RbCaNi4As4 (P4/mmm)

The starting structure is that of RbCaFe4As4 (P4/mmm), with Fe replaced by Ni.

Method
VASP relaxed the atoms and the lattice in PBE, with PBE PAW potentials (Ca_pv, Ni_pv, As, Rb_sv), a 520 eV cutoff, Gaussian smearing of 0.1 eV and 7×7×2 k-points along the computed cell's own vectors. The spins are collinear and spin–orbit coupling is left out, so no moment has an orbital part. An atom's moment is the part within a sphere round it, so the atoms' moments needn't add up to the cell's.

Computing times, on virtual CPUs of a shared Intel Xeon server
Method | k-points | Work | Runs | Total CPU time
PBE (VASP) | 7×7×2 | 1 cell of 10 atoms, relaxed | 5 | 97 min
A total includes any relaxation, mostly from another method's geometry, and further runs for band edges, spin states, other properties or references, whose cells and meshes can differ.

The PBE formation energy is against the pure elements, each relaxed by the same method, and has no fitted corrections. In a test on known compounds, such values lay typically 0.05 eV per atom from measured enthalpies, and over 0.18 in one case of ten. It doesn't show whether the crystal is stable against other compounds.

Results
Property | Method and value
Net spin moment of the 10-atom cell | PBE gives 0.00 μB
Formation energy | PBE gives −0.512 eV/atom
Volume | PBE gives 19.26 Å³ per atom

In PBE the state given has no atom with a moment of 0.1 μB or more, and no gap or one of under 0.1 eV. Its spins started with sizes of 1.5 μB on Ni. The crystal was first relaxed from a start with parallel spins, and two other patterns of signs were then tried at that geometry. Both ended with much the same moments as the first. An order that wasn't tried may lie lower. The relaxation kept the symmetry of the atoms and their starting spins. Any distortions of under 0.02 Å were then averaged out.

Structure
The crystal is tetragonal (P4/mmm). Its 10-atom cell in fractional coordinates:
a, b, c = 4.031, 4.031, 11.848 Å; α, β, γ = 90°, 90°, 90°
Ca 0 0 0
Ni 0.5 0 0.7844
Ni 0 0.5 0.7844
Ni 0.5 0 0.2156
Ni 0 0.5 0.2156
As 0 0 0.6812
As 0 0 0.3188
As 0.5 0.5 0.8862
As 0.5 0.5 0.1138
Rb 0.5 0.5 0.5

Spin moments in μB, in the same order of atoms:
PBE: 0.00 0.00 0.00 0.00 0.00 0.00 0.00 0.00 0.00 0.00